Relaxed structures: TaNi2Ga

Films of TaNi2Ga with (110) faces were cut to different thicknesses. Each has the bulk's composition, and bare surfaces. The in-plane lattice was held at the bulk's, and all atoms relaxed.

TaNi2Ga (Fm-3m), relaxed in r2SCAN:
{"group": "Fm-3m", "cell": {"a": 5.922}, "sites": [["Ga", "4b", 0, 0, 0.5], ["Ni", "8c", 0.25, 0.25, 0.25], ["Ta", "4a", 0, 0, 0]]}

TaNi2Ga (Fm-3m), relaxed in r2SCAN+rVV10:
{"group": "Fm-3m", "cell": {"a": 5.905}, "sites": [["Ga", "4b", 0, 0, 0.5], ["Ni", "8c", 0.25, 0.25, 0.25], ["Ta", "4a", 0, 0, 0]]}

The (110) surface of TaNi2Ga (Fm-3m), 4.2 Å film, relaxed in r2SCAN:
8
Lattice="4.1878 0 0 0 5.9225 0 0 0 15.0879" pbc="T T F"
Ga 2.094 0 6.445
Ni 0 1.499 6.636
Ta 2.094 2.961 6.559
Ni 0 4.423 6.636
Ta 0 0 8.529
Ni 2.094 1.462 8.452
Ni 2.094 4.461 8.452
Ga 0 2.961 8.642

The (110) surface of TaNi2Ga (Fm-3m), 4.2 Å film, relaxed in PBEsol:
8
Lattice="4.1757 0 0 0 5.9053 0 0 0 15.0879" pbc="T T F"
Ga 2.088 0 6.44
Ni 0 1.5 6.623
Ta 2.088 2.953 6.581
Ni 0 4.406 6.623
Ta 0 0 8.507
Ni 2.088 1.453 8.465
Ni 2.088 4.452 8.465
Ga 0 2.953 8.648

The (110) surface of TaNi2Ga (Fm-3m), 4.2 Å film, relaxed in r2SCAN+rVV10:
8
Lattice="4.1754 0 0 0 5.9049 0 0 0 15.0879" pbc="T T F"
Ga 2.088 0 6.445
Ta 2.088 2.952 6.548
Ni 0 1.489 6.639
Ni 0 4.416 6.639
Ni 2.088 1.463 8.449
Ni 2.088 4.442 8.449
Ta 0 0 8.54
Ga 0 2.952 8.642

The (110) surface of TaNi2Ga (Fm-3m), 6.3 Å film, relaxed in r2SCAN:
12
Lattice="4.1878 0 0 0 5.9225 0 0 0 17.1758" pbc="T T F"
Ga 2.094 0 6.51
Ta 2.094 2.961 6.493
Ni 0 1.513 6.596
Ni 0 4.41 6.596
Ta 0 0 8.588
Ni 2.094 1.602 8.588
Ga 0 2.961 8.588
Ni 2.094 4.32 8.588
Ni 0 1.513 10.58
Ni 0 4.41 10.58
Ga 2.094 0 10.666
Ta 2.094 2.961 10.683

The (110) surface of TaNi2Ga (Fm-3m), 6.3 Å film, relaxed in PBEsol:
12
Lattice="4.1757 0 0 0 5.9053 0 0 0 17.1758" pbc="T T F"
Ga 2.088 0 6.508
Ta 2.088 2.953 6.503
Ni 0 1.505 6.598
Ni 0 4.4 6.598
Ta 0 0 8.588
Ni 2.088 1.593 8.588
Ga 0 2.953 8.588
Ni 2.088 4.312 8.588
Ni 0 1.505 10.578
Ni 0 4.4 10.578
Ga 2.088 0 10.668
Ta 2.088 2.953 10.673

The (110) surface of TaNi2Ga (Fm-3m), 6.3 Å film, relaxed in r2SCAN+rVV10:
12
Lattice="4.1754 0 0 0 5.9049 0 0 0 17.1758" pbc="T T F"
Ga 2.088 0 6.511
Ta 2.088 2.952 6.491
Ni 0 1.505 6.598
Ni 0 4.4 6.598
Ta 0 0 8.588
Ni 2.088 1.597 8.588
Ga 0 2.952 8.588
Ni 2.088 4.308 8.588
Ni 0 1.505 10.578
Ni 0 4.4 10.578
Ga 2.088 0 10.665
Ta 2.088 2.952 10.685

The (110) surface of TaNi2Ga (Fm-3m), 8.4 Å film, relaxed in r2SCAN:
16
Lattice="4.1878 0 0 0 5.9225 0 0 0 19.2637" pbc="T T F"
Ta 2.094 2.961 6.444
Ga 2.094 0 6.474
Ni 0 1.541 6.639
Ni 0 4.382 6.639
Ni 2.094 1.562 8.464
Ni 2.094 4.36 8.464
Ta 0 0 8.584
Ga 0 2.961 8.688
Ga 2.094 0 10.575
Ta 2.094 2.961 10.68
Ni 0 1.399 10.8
Ni 0 4.523 10.8
Ni 2.094 1.42 12.625
Ni 2.094 4.502 12.625
Ta 0 0 12.82
Ga 0 2.961 12.79

The (110) surface of TaNi2Ga (Fm-3m), 8.4 Å film, relaxed in PBEsol:
16
Lattice="4.1757 0 0 0 5.9053 0 0 0 19.2637" pbc="T T F"
Ta 2.088 2.953 6.447
Ga 2.088 0 6.472
Ni 0 1.536 6.65
Ni 0 4.37 6.65
Ni 2.088 1.561 8.463
Ni 2.088 4.345 8.463
Ta 0 0 8.591
Ga 0 2.953 8.701
Ga 2.088 0 10.562
Ta 2.088 2.953 10.673
Ni 0 1.392 10.801
Ni 0 4.513 10.801
Ni 2.088 1.417 12.614
Ni 2.088 4.488 12.614
Ta 0 0 12.817
Ga 0 2.953 12.792

The (110) surface of TaNi2Ga (Fm-3m), 8.4 Å film, relaxed in r2SCAN+rVV10:
16
Lattice="4.1754 0 0 0 5.9049 0 0 0 19.2637" pbc="T T F"
Ta 2.088 2.952 6.444
Ga 2.088 0 6.474
Ni 0 1.531 6.644
Ni 0 4.374 6.644
Ni 2.088 1.557 8.465
Ni 2.088 4.348 8.465
Ta 0 0 8.591
Ga 0 2.952 8.689
Ga 2.088 0 10.575
Ta 2.088 2.952 10.672
Ni 0 1.396 10.798
Ni 0 4.509 10.798
Ni 2.088 1.421 12.62
Ni 2.088 4.483 12.62
Ta 0 0 12.819
Ga 0 2.952 12.789

The (110) surface of TaNi2Ga (Fm-3m), 10.4 Å film, relaxed in r2SCAN:
20
Lattice="4.1878 0 0 0 5.9225 0 0 0 21.3516" pbc="T T F"
Ga 2.094 0 6.477
Ta 2.094 2.961 6.466
Ni 0 1.526 6.614
Ni 0 4.397 6.614
Ni 2.094 1.552 8.498
Ni 2.094 4.37 8.498
Ta 0 0 8.572
Ga 0 2.961 8.62
Ga 2.094 0 10.676
Ni 0 1.473 10.676
Ta 2.094 2.961 10.676
Ni 0 4.449 10.676
Ga 0 2.961 12.731
Ta 0 0 12.779
Ni 2.094 1.552 12.853
Ni 2.094 4.37 12.853
Ni 0 1.526 14.738
Ni 0 4.397 14.738
Ga 2.094 0 14.875
Ta 2.094 2.961 14.886

The (110) surface of TaNi2Ga (Fm-3m), 10.4 Å film, relaxed in PBEsol:
20
Lattice="4.1757 0 0 0 5.9053 0 0 0 21.3516" pbc="T T F"
Ga 2.088 0 6.476
Ta 2.088 2.953 6.478
Ni 0 1.519 6.623
Ni 0 4.386 6.623
Ni 2.088 1.545 8.506
Ni 2.088 4.36 8.506
Ta 0 0 8.578
Ga 0 2.953 8.629
Ga 2.088 0 10.676
Ni 0 1.466 10.676
Ta 2.088 2.953 10.676
Ni 0 4.44 10.676
Ga 0 2.953 12.723
Ta 0 0 12.774
Ni 2.088 1.545 12.845
Ni 2.088 4.36 12.845
Ni 0 1.519 14.729
Ni 0 4.386 14.729
Ga 2.088 0 14.875
Ta 2.088 2.953 14.873

The (110) surface of TaNi2Ga (Fm-3m), 10.4 Å film, relaxed in r2SCAN+rVV10:
20
Lattice="4.1754 0 0 0 5.9049 0 0 0 21.3516" pbc="T T F"
Ga 2.088 0 6.482
Ta 2.088 2.952 6.471
Ni 0 1.517 6.621
Ni 0 4.388 6.621
Ni 2.088 1.547 8.506
Ni 2.088 4.358 8.506
Ta 0 0 8.581
Ga 0 2.952 8.624
Ga 2.088 0 10.676
Ni 0 1.47 10.676
Ta 2.088 2.952 10.676
Ni 0 4.434 10.676
Ga 0 2.952 12.728
Ta 0 0 12.771
Ni 2.088 1.547 12.846
Ni 2.088 4.358 12.846
Ni 0 1.517 14.731
Ni 0 4.388 14.731
Ga 2.088 0 14.87
Ta 2.088 2.952 14.881
